CsKC6O6H14 (Cm)

This crystal was built from KC3O3H7 (C2/m) by replacing 50% of the K by Cs in an ordered pattern.

How was it computed?
VASP relaxed the cell in PBE+D3(BJ), with PBE PAW potentials (H, C, O, K_sv, Cs_sv), a 520 eV cutoff, Gaussian smearing of 0.02 eV. That geometry also served for the hybrid PBE0 (VASP).

Computing times, on virtual CPUs of a shared server
Method | k-points | One run
PBE+D3(BJ) (VASP) | 4×4×3 | 3.8 min on 1 CPU
r2SCAN+rVV10 (VASP) | 4×4×3 | 8.6 min on 2 CPUs
PBE0 (VASP) | 3×3×2 | 5.3 min on 8 CPUs
One run is the wall time to compute the 28-atom cell from scratch, at fixed geometry with those k-points, plus any analysis of its bands, orbitals and charges, which differs between methods.

The PBE0 k-mesh misses a band edge, which was reached by a step of 0.17 eV along the PBE+D3(BJ) bands. The formation energy's elemental references include diamond-cubic C.

Where are the atoms?
The crystal is monoclinic, Cm (No. 8), with a = 7.819 Å, b = 7.246 Å, c = 9.374 Å, β = 94.2°. Its sites are H 4b (0.001, 0.166, 0.206), 4b (0.003, 0.173, 0.794), 4b (0.260, 0.207, 0.352), 4b (0.237, 0.294, 0.652), 4b (0.081, 0.331, 0.408), 4b (0.407, 0.167, 0.584), 2a (0.841, 0, 0.436), 2a (0.142, 0, 0.575); C 4b (0.171, 0.322, 0.322), 4b (0.326, 0.177, 0.676), 2a (0.777, 0, 0.325), 2a (0.218, 0, 0.680); O 4b (0.080, 0.282, 0.188), 4b (0.428, 0.208, 0.805), 2a (0.900, 0, 0.222), 2a (0.109, 0, 0.794); Cs 2a (0.724, 0, 0.938); K 2a (0.299, 0, 0.056).

What is known of its stability?
At 0 K, PBE+D3(BJ) finds no imaginary vibration at the zone centre, though the machine-learned potential MACE-MPA-0+D3(BJ) finds it unstable, with imaginary vibration at the zone centre (down to 28i cm⁻¹). Its PBE+D3(BJ) energy of mixing from KC3O3H7 and CsC3O3H7 in the C2/m structure is +5 meV/atom.

What does the calculation predict?
Property | PBE+D3(BJ) | PBE0
Band gap (eV) | 3.99 | 6.20
Formation energy (eV/atom) | −0.686 | n/a
Volume per atom (Å³) | 9.46 | n/a
Mean static permittivity | 5.4 | n/a

In PBE+D3(BJ) the gap is indirect; the valence edge is mainly O p. The machine-learned potential MACE-MPA-0+D3(BJ) disagrees on the volume per atom, giving 10.24 Å³.